Orthorhombic Na4C4P3N from first principles

Na4C4P3N was modelled from NaCN (Pmmn) by replacing 75% of the N by P in an ordered pattern.

Method
The geometry is from r2SCAN (VASP, 520 eV cutoff) under symmetry constraints. Values from the hybrid HSE06 (VASP) and PBEsol (GPAW) follow a separate relaxation.

Computing times, on virtual CPUs of a shared Intel Xeon server
Method | k-points | One run
r2SCAN (VASP) | 5×5×5 | not given
r2SCAN (GPAW) | 5×5×5 | 15 min on 6 CPUs
PBEsol (GPAW) | 5×5×5 | 3.3 min on 6 CPUs
TASK (GPAW) | 5×5×5 | 6.1 min on 4 CPUs
HSE06 (VASP) | 3×3×3 | not given
SCAN0 (VASP) | 3×3×3 | not given
One run is the wall time to compute the 12-atom cell from scratch, at fixed geometry with those k-points, plus any analysis of its bands, orbitals and charges, which differs between methods. Semilocal runs correct the energies, forces and stresses of HSE06 (VASP) for a coarse k-mesh, and a single run's time leaves them out.

An atom moved by 1.0 Å as the cell relaxed, so its bonds may not be those that it was built with. A machine-learned potential finds that this structure, once disturbed, distorts and gains at least 7 meV per atom. The formation energy's elemental references include diamond-cubic C and orthorhombic P. The HSE06 k-mesh is coarse, which can put its gap about 0.05 eV off.

Structure
{"space_group": "Fmm2 (No. 42)", "abc_angstrom": [8.404, 10.807, 11.156], "angles": [90, 90, 90], "sites": [["C", "8b", 0.25, 0.25, 0.4295], ["C", "4a", 0, 0, 0.0728], ["C", "4a", 0, 0, 0.6201], ["P", "8b", 0.25, 0.25, 0.2881], ["P", "4a", 0, 0, 0.2141], ["N", "4a", 0, 0, 0.7255], ["Na", "8d", 0.3008, 0, 0.4067], ["Na", "8c", 0, 0.2595, 0.0595]]}

Stability
At 0 K, the machine-learned potential PET-OMat-S finds it unstable, with imaginary vibration at the zone centre (down to 33i cm⁻¹). In r2SCAN it is unstable against its elements.

Properties
Band gap (eV): r2SCAN gives 2.78, HSE06 gives 3.86, PBEsol gives 2.37
Formation energy (eV/atom): r2SCAN gives 0.315, HSE06 gives 0.438, PBEsol gives 0.527
Volume per atom (Å³): r2SCAN gives 21.11, HSE06 gives 22.48, PBEsol gives 20.43
Harmonic-mean electron mass (m_e): PBEsol gives 1.075

In r2SCAN the gap is indirect; the valence edge is mainly C p and P p; the conduction edge is mainly C p and P p.